Relaxed structures: Nb4C3

In Nb4C3, one C atom in 12 (site 2 of 2) was replaced by B or N. All runs used one cell of 28 atoms, in which the atoms and the lattice relaxed.

Nb4C3 (R-3m), relaxed in PBEsol (Quantum ESPRESSO):
{"group": "R-3m", "cell": {"a": 3.121, "c": 30.405}, "sites": [["C", "3a", 0, 0, 0], ["C", "6c", 0, 0, 0.2473], ["Nb", "6c", 0, 0, 0.1244], ["Nb", "6c", 0, 0, 0.377]]}

B substituting for C (site 2 of 2) in Nb4C3 (R-3m), 1 in 12, relaxed in PBEsol (Quantum ESPRESSO):
{"group": "R-3m", "cell": {"a": 6.247, "c": 30.513}, "sites": [["B", "3a", 0, 0, 0], ["C", "6c", 0, 0, 0.2467], ["C", "9e", 0, 0.5, 0], ["C", "18h", 0.0002, 0.5001, 0.2474], ["Nb", "6c", 0, 0, 0.1244], ["Nb", "6c", 0, 0, 0.3772], ["Nb", "18h", 0.0008, 0.5004, 0.1248], ["Nb", "18h", 0.0029, 0.5015, 0.3771]]}

N substituting for C (site 2 of 2) in Nb4C3 (R-3m), 1 in 12, relaxed in PBEsol (Quantum ESPRESSO):
{"group": "R-3m", "cell": {"a": 6.246, "c": 30.313}, "sites": [["C", "6c", 0, 0, 0.2476], ["C", "9e", 0, 0.5, 0], ["C", "18h", 0.0001, 0.5, 0.7528], ["N", "3a", 0, 0, 0], ["Nb", "6c", 0, 0, 0.1245], ["Nb", "6c", 0, 0, 0.3766], ["Nb", "18h", 0.0001, 0.5001, 0.8758], ["Nb", "18h", 0.0013, 0.5007, 0.3775]]}
